Relaxed structures: PtPd5Si3

In PtPd5Si3, every Pd atom was replaced by Co or Ni. Each began in the structure of PtPd5Si3, and the atoms and the lattice relaxed within its symmetry.

PtPd5Si3 (Amm2), relaxed in PBEsol (Quantum ESPRESSO):
{"group": "Amm2", "cell": {"a": 3.519, "b": 11.098, "c": 6.449}, "sites": [["Pd", "2b", 0.5, 0, 0.3896], ["Pd", "4d", 0, 0.132, 0.1318], ["Pd", "4e", 0.5, 0.2011, 0.8104], ["Pt", "2a", 0, 0, 0.7326], ["Si", "2b", 0.5, 0, 0.9956], ["Si", "4d", 0, 0.1664, 0.4989]]}

PtPd5Si3 (Amm2), relaxed in PBE (CP2K):
{"group": "Amm2", "cell": {"a": 3.599, "b": 11.212, "c": 6.523}, "sites": [["Pd", "2b", 0.5, 0, 0.3888], ["Pd", "4d", 0, 0.1318, 0.1312], ["Pd", "4e", 0.5, 0.2023, 0.8129], ["Pt", "2a", 0, 0, 0.7322], ["Si", "2b", 0.5, 0, 0.9938], ["Si", "4d", 0, 0.1663, 0.4985]]}

PtCo5Si3 (Amm2), spin-polarized, relaxed in r2SCAN (VASP) (doubtful):
{"group": "Amm2", "cell": {"a": 3.446, "b": 10.086, "c": 6.143}, "sites": [["Co", "2b", 0.5, 0, 0.3858], ["Co", "4d", 0, 0.1286, 0.1294], ["Co", "4e", 0.5, 0.214, 0.8117], ["Pt", "2a", 0, 0, 0.7425], ["Si", "2b", 0.5, 0, 0.0148], ["Si", "4d", 0, 0.1696, 0.4873]]}

PtNi5Si3 (Amm2), relaxed in PBEsol (Quantum ESPRESSO):
{"group": "Amm2", "cell": {"a": 3.073, "b": 10.716, "c": 6.317}, "sites": [["Ni", "2b", 0.5, 0, 0.3731], ["Ni", "4d", 0, 0.1374, 0.1362], ["Ni", "4e", 0.5, 0.2006, 0.8184], ["Pt", "2a", 0, 0, 0.7233], ["Si", "2b", 0.5, 0, 0.0127], ["Si", "4d", 0, 0.1707, 0.4909]]}

PtNi5Si3 (Amm2), relaxed in PBE (CP2K):
{"group": "Amm2", "cell": {"a": 3.269, "b": 10.56, "c": 6.295}, "sites": [["Ni", "2b", 0.5, 0, 0.379], ["Ni", "4d", 0, 0.133, 0.1321], ["Ni", "4e", 0.5, 0.2052, 0.818], ["Pt", "2a", 0, 0, 0.731], ["Si", "2b", 0.5, 0, 0.0122], ["Si", "4d", 0, 0.1706, 0.4888]]}

PtCo5Si3 (Amm2), held on the lattice of PtPd5Si3, spin-polarized, relaxed in PBEsol (Quantum ESPRESSO):
{"group": "Amm2", "cell": {"a": 3.519, "b": 11.098, "c": 6.449}, "sites": [["Co", "2b", 0.5, 0, 0.3686], ["Co", "4d", 0, 0.1303, 0.126], ["Co", "4e", 0.5, 0.2182, 0.8324], ["Pt", "2a", 0, 0, 0.7309], ["Si", "2b", 0.5, 0, 0.0058], ["Si", "4d", 0, 0.1699, 0.4889]]}
